Relaxed structures: VPd3Cu2

The outermost plane of Cu on both faces of a (101) film of VPd3Cu2 was replaced by Zn, Ag or Au. The film has 30 atoms in its cell. They relaxed, at the in-plane lattice that an earlier step gave it.

A (101) film of VPd3Cu2, about 13 Å thick ({301} on the underlying tetragonal axes), relaxed in PBEsol:
30
Lattice="10.9957 0 0 0 2.7291 0 0 0 25.3463" pbc="T T F"
Cu 6.861 0 6.63
Pd 1.247 1.365 6.555
Pd 4.832 1.365 7.306
V 10.375 0 7.675
Cu 2.809 0 8.148
Pd 8.301 1.365 8.211
Cu 6.136 0 9.099
Pd 0.829 1.365 9.239
V 9.685 0 10.044
Pd 4.083 1.365 9.96
Pd 7.579 1.365 10.876
Cu 2.158 0 10.999
Cu 5.47 0 11.699
Pd 0.083 1.365 11.849
V 8.985 0 12.673
Pd 3.487 1.365 12.673
Pd 6.892 1.365 13.498
Cu 1.505 0 13.647
Cu 4.817 0 14.348
Pd 10.391 1.365 14.47
V 8.286 0 15.302
Pd 2.892 1.365 15.387
Pd 6.146 1.365 16.107
Cu 0.839 0 16.247
Pd 9.67 1.365 17.135
Cu 4.166 0 17.198
V 7.596 0 17.671
Pd 2.143 1.365 18.041
Cu 0.114 0 18.717
Pd 5.728 1.365 18.791

A (101) film of VPd3Cu2, about 13 Å thick ({301} on the underlying tetragonal axes), relaxed in r2SCAN:
30
Lattice="10.9957 0 0 0 2.7291 0 0 0 25.3463" pbc="T T F"
Cu 6.912 0 6.53
Pd 1.232 1.365 6.461
Pd 4.881 1.365 7.214
V 10.39 0 7.652
Cu 2.836 0 8.031
Pd 8.302 1.365 8.161
Cu 6.135 0 9.048
Pd 0.883 1.365 9.2
Pd 4.063 1.365 9.895
V 9.716 0 10.003
Pd 7.589 1.365 10.85
Cu 2.168 0 10.997
Cu 5.46 0 11.656
Pd 0.095 1.365 11.849
V 8.985 0 12.673
Pd 3.487 1.365 12.673
Pd 6.879 1.365 13.497
Cu 1.515 0 13.69
Cu 4.807 0 14.349
Pd 10.382 1.365 14.496
V 8.255 0 15.344
Pd 2.912 1.365 15.451
Pd 6.092 1.365 16.146
Cu 0.84 0 16.299
Pd 9.669 1.365 17.186
Cu 4.139 0 17.315
V 7.581 0 17.694
Pd 2.094 1.365 18.132
Cu 0.063 0 18.817
Pd 5.743 1.365 18.885

A (101) film of VPd3Cu2, about 13 Å thick ({301} on the underlying tetragonal axes), with Zn for the outermost Cu, relaxed in PBEsol:
30
Lattice="10.9957 0 0 0 2.7291 0 0 0 25.233" pbc="T T F"
Zn 6.857 0 6.498
Pd 1.257 1.365 6.49
Pd 4.88 1.365 7.245
V 10.395 0 7.622
Cu 2.826 0 8.068
Pd 8.28 1.365 8.125
Cu 6.125 0 9.086
Pd 0.848 1.365 9.186
Pd 4.063 1.365 9.891
V 9.689 0 9.975
Pd 7.592 1.365 10.816
Cu 2.157 0 10.952
Cu 5.463 0 11.636
Pd 0.086 1.365 11.799
V 8.985 0 12.617
Pd 3.487 1.365 12.617
Pd 6.889 1.365 13.434
Cu 1.512 0 13.597
Cu 4.818 0 14.281
Pd 10.379 1.365 14.417
V 8.282 0 15.258
Pd 2.912 1.365 15.342
Pd 6.127 1.365 16.047
Cu 0.85 0 16.147
Pd 9.69 1.365 17.108
Cu 4.149 0 17.165
V 7.575 0 17.611
Pd 2.095 1.365 17.988
Zn 0.118 0 18.735
Pd 5.718 1.365 18.743

A (101) film of VPd3Cu2, about 13 Å thick ({301} on the underlying tetragonal axes), with Zn for the outermost Cu, relaxed in r2SCAN:
30
Lattice="10.9957 0 0 0 2.7291 0 0 0 25.233" pbc="T T F"
Zn 6.911 0 6.392
Pd 1.245 1.365 6.39
Pd 4.94 1.365 7.162
V 10.411 0 7.593
Cu 2.851 0 7.946
Pd 8.276 1.365 8.065
Cu 6.127 0 9.046
Pd 0.902 1.365 9.145
Pd 4.042 1.365 9.825
V 9.72 0 9.931
Pd 7.604 1.365 10.789
Cu 2.165 0 10.95
Cu 5.454 0 11.595
Pd 0.098 1.365 11.799
V 8.985 0 12.617
Pd 3.487 1.365 12.617
Pd 6.876 1.365 13.434
Cu 1.521 0 13.639
Cu 4.81 0 14.283
Pd 10.366 1.365 14.444
V 8.251 0 15.302
Pd 2.933 1.365 15.408
Pd 6.073 1.365 16.088
Cu 0.848 0 16.187
Pd 9.695 1.365 17.168
Cu 4.124 0 17.287
V 7.56 0 17.64
Pd 2.035 1.365 18.071
Zn 0.064 0 18.841
Pd 5.73 1.365 18.843

A (101) film of VPd3Cu2, about 13 Å thick ({301} on the underlying tetragonal axes), with Ag for the outermost Cu, relaxed in PBEsol:
30
Lattice="10.9957 0 0 0 2.7291 0 0 0 25.233" pbc="T T F"
Ag 6.974 0 6.215
Pd 1.26 1.365 6.504
Pd 4.829 1.365 7.251
V 10.377 0 7.611
Cu 2.82 0 8.107
Pd 8.301 1.365 8.181
Cu 6.143 0 9.02
Pd 0.825 1.365 9.179
Pd 4.104 1.365 9.91
V 9.681 0 9.981
Pd 7.572 1.365 10.824
Cu 2.164 0 10.932
Cu 5.473 0 11.654
Pd 0.082 1.365 11.786
V 8.985 0 12.617
Pd 3.487 1.365 12.617
Pd 6.893 1.365 13.447
Cu 1.502 0 13.579
Cu 4.811 0 14.301
Pd 10.399 1.365 14.409
V 8.289 0 15.252
Pd 2.871 1.365 15.323
Pd 6.15 1.365 16.054
Cu 0.832 0 16.213
Cu 4.155 0 17.126
Pd 9.669 1.365 17.052
V 7.593 0 17.622
Pd 2.146 1.365 17.982
Pd 5.715 1.365 18.729
Ag 0.001 0 19.018

A (101) film of VPd3Cu2, about 13 Å thick ({301} on the underlying tetragonal axes), with Ag for the outermost Cu, relaxed in r2SCAN:
30
Lattice="10.9957 0 0 0 2.7291 0 0 0 25.233" pbc="T T F"
Ag 7.076 0 6.051
Pd 1.236 1.365 6.399
Pd 4.942 1.365 7.18
V 10.39 0 7.583
Cu 2.869 0 7.95
Pd 8.289 1.365 8.123
Cu 6.143 0 9.018
Pd 0.893 1.365 9.127
Pd 4.062 1.365 9.84
V 9.717 0 9.927
Pd 7.592 1.365 10.806
Cu 2.165 0 10.938
Cu 5.461 0 11.608
Pd 0.091 1.365 11.779
V 8.985 0 12.617
Pd 3.487 1.365 12.617
Pd 6.884 1.365 13.454
Cu 1.514 0 13.625
Cu 4.81 0 14.295
Pd 10.379 1.365 14.427
V 8.254 0 15.306
Pd 2.913 1.365 15.393
Pd 6.082 1.365 16.106
Cu 0.832 0 16.215
Pd 9.682 1.365 17.11
Cu 4.106 0 17.283
V 7.581 0 17.65
Pd 2.033 1.365 18.053
Pd 5.739 1.365 18.834
Ag 10.894 0 19.182

A (101) film of VPd3Cu2, about 13 Å thick ({301} on the underlying tetragonal axes), with Au for the outermost Cu, relaxed in PBEsol:
30
Lattice="10.9957 0 0 0 2.7291 0 0 0 25.233" pbc="T T F"
Au 6.916 0 6.252
Pd 1.29 1.365 6.516
Pd 4.769 1.365 7.238
V 10.405 0 7.609
Cu 2.807 0 8.144
Pd 8.329 1.365 8.159
Cu 6.137 0 9.008
Pd 0.819 1.365 9.192
Pd 4.112 1.365 9.919
V 9.675 0 9.978
Pd 7.568 1.365 10.812
Cu 2.165 0 10.936
Cu 5.477 0 11.659
Pd 0.077 1.365 11.792
V 8.985 0 12.617
Pd 3.487 1.365 12.617
Pd 6.898 1.365 13.441
Cu 1.498 0 13.574
Cu 4.81 0 14.297
Pd 10.402 1.365 14.421
V 8.296 0 15.255
Pd 2.863 1.365 15.314
Pd 6.156 1.365 16.041
Cu 0.838 0 16.225
Cu 4.168 0 17.089
Pd 9.642 1.365 17.074
V 7.566 0 17.624
Pd 2.206 1.365 17.995
Pd 5.685 1.365 18.717
Au 0.059 0 18.981

A (101) film of VPd3Cu2, about 13 Å thick ({301} on the underlying tetragonal axes), with Au for the outermost Cu, relaxed in r2SCAN:
30
Lattice="10.9957 0 0 0 2.7291 0 0 0 25.233" pbc="T T F"
Au 7.021 0 6.082
Pd 1.256 1.365 6.406
Pd 4.886 1.365 7.172
V 10.414 0 7.588
Cu 2.854 0 7.98
Pd 8.316 1.365 8.105
Cu 6.136 0 9.005
Pd 0.89 1.365 9.141
Pd 4.066 1.365 9.849
V 9.711 0 9.926
Pd 7.588 1.365 10.796
Cu 2.165 0 10.943
Cu 5.464 0 11.611
Pd 0.087 1.365 11.786
V 8.985 0 12.617
Pd 3.487 1.365 12.617
Pd 6.888 1.365 13.447
Cu 1.511 0 13.622
Cu 4.81 0 14.29
Pd 10.383 1.365 14.437
V 8.26 0 15.307
Pd 2.909 1.365 15.384
Pd 6.085 1.365 16.092
Cu 0.839 0 16.228
Pd 9.655 1.365 17.128
Cu 4.121 0 17.253
V 7.557 0 17.645
Pd 2.089 1.365 18.061
Pd 5.719 1.365 18.827
Au 10.95 0 19.151
